Relaxed structures: CaWO4

Biaxial strain was applied to CaWO4 in the (001) plane. Positive strain is tensile. The atoms and the rest of the lattice relaxed, so that the only stress is the imposed one.

CaWO4 (I41/a), relaxed in PBE (Quantum ESPRESSO):
{"group": "I4_1/a", "origin": 2, "cell": {"a": 5.296, "c": 11.491}, "sites": [["Ca", "4a", 0, 0.25, 0.125], ["O", "16f", 0.1498, 0.0078, 0.7103], ["W", "4b", 0, 0.25, 0.625]]}

CaWO4 (I41/a), -1% biaxial strain in the (001) plane, relaxed in PBE (Quantum ESPRESSO):
{"group": "I4_1/a", "origin": 2, "cell": {"a": 5.243, "c": 11.581}, "sites": [["Ca", "4a", 0, 0.25, 0.125], ["O", "16f", 0.1523, 0.0064, 0.7097], ["W", "4b", 0, 0.25, 0.625]]}

CaWO4 (I41/a), -2% biaxial strain in the (001) plane, relaxed in PBE (Quantum ESPRESSO):
{"group": "I4_1/a", "origin": 2, "cell": {"a": 5.19, "c": 11.677}, "sites": [["Ca", "4a", 0, 0.25, 0.125], ["O", "16f", 0.1546, 0.0051, 0.7091], ["W", "4b", 0, 0.25, 0.625]]}

CaWO4 (I41/a), -3% biaxial strain in the (001) plane, relaxed in PBE (Quantum ESPRESSO):
{"group": "I4_1/a", "origin": 2, "cell": {"a": 5.137, "c": 11.784}, "sites": [["Ca", "4a", 0, 0.25, 0.125], ["O", "16f", 0.1563, 0.0036, 0.7086], ["W", "4b", 0, 0.25, 0.625]]}

CaWO4 (I41/a), -3% biaxial strain in the (001) plane, other dimensions held, relaxed in PBE (Quantum ESPRESSO):
{"group": "I4_1/a", "origin": 2, "cell": {"a": 5.137, "c": 11.492}, "sites": [["Ca", "4a", 0, 0.25, 0.125], ["O", "16f", 0.1583, 0.0048, 0.7106], ["W", "4b", 0, 0.25, 0.625]]}
